Crystal record: Ta2CoAl4 (Cm)

This crystal was modelled from Ti2CoAl4 (Cm; itself made from Al by substitution) by replacing Ti by Ta.

We optimised the atoms and lattice with plane-wave r2SCAN in our DFT code, keeping the symmetry. We then ran PBEsol+SOC (VASP) on the result. For comparison we relaxed it with the hybrid HSE06 (our DFT code) and PBEsol (our DFT code).

Computing times, on virtual CPUs of a shared AMD EPYC server
Method | k-points | One run
r2SCAN (our DFT code) | 12×12×5 | 2 min on 2 CPUs
r2SCAN (VASP) | 12×12×5 | not given
PBEsol (our DFT code) | 12×12×5 | 3.1 min on 1 CPU
PBEsol+SOC (VASP) | 12×12×5 | not given
MS-PBEl (VASP) | 12×12×5 | not given
r2SCAN+rVV10 (our DFT code) | 12×12×5 | 3.7 min on 4 CPUs
HSE06 (our DFT code) | 10×10×4 | 2 min on 8 CPUs
HSE12s (our DFT code) | 10×10×4 | 2.1 min on 8 CPUs
One run is the wall time to compute the 7-atom cell from scratch, at fixed geometry with those k-points, plus any analysis of its bands, orbitals and charges, which differs between methods.

r2SCAN tends to overstate a metal's moments. HSE06 tends to make a metal's bands too wide and its moments too large, so a GGA is often nearer to measurement. The density of states is a broadened average over interpolated bands, and can be 20% or more from the value at the Fermi level itself. The spins were started parallel, and another order may lie lower.

The crystal is monoclinic (Cm). Its primitive cell in POSCAR format:
Ta2CoAl4
1.0
0 -2.9525 0
-5.277 1.4762 -0.3393
1.8876 0 -6.7396
Al Ta Co
4 2 1
Direct
0.4076 0.8153 0.2847
0.8546 0.7093 0.5993
0.2846 0.5691 0.8884
0.5784 0.1568 0.6961
0.0086 0.0172 0.9975
0.1482 0.2965 0.4044
0.7179 0.4358 0.1296

Formation energy (eV/atom): r2SCAN gives −0.220, HSE06 gives −0.279, PBEsol gives −0.201
Spin moment per atom (μB): r2SCAN gives 0.22, HSE06 gives 0.26, PBEsol gives 0.04, PBEsol+SOC gives 0.07
Volume per atom (Å³): r2SCAN gives 15.27, HSE06 gives 15.51, PBEsol gives 15.04
Density of states at E_F (states/eV per atom): r2SCAN gives 0.38, HSE06 gives 0.22, PBEsol gives 0.53, PBEsol+SOC gives 0.56

It has no band gap in r2SCAN, and the states at the Fermi level are mainly Ta d and Co d. It has none in HSE06 or HSE12s either. The force field EAM has no result, as it relaxes the crystal to another structure.

At 0 K, the machine-learned potential PET-OMat-S finds no imaginary vibration in a supercell of 56 atoms.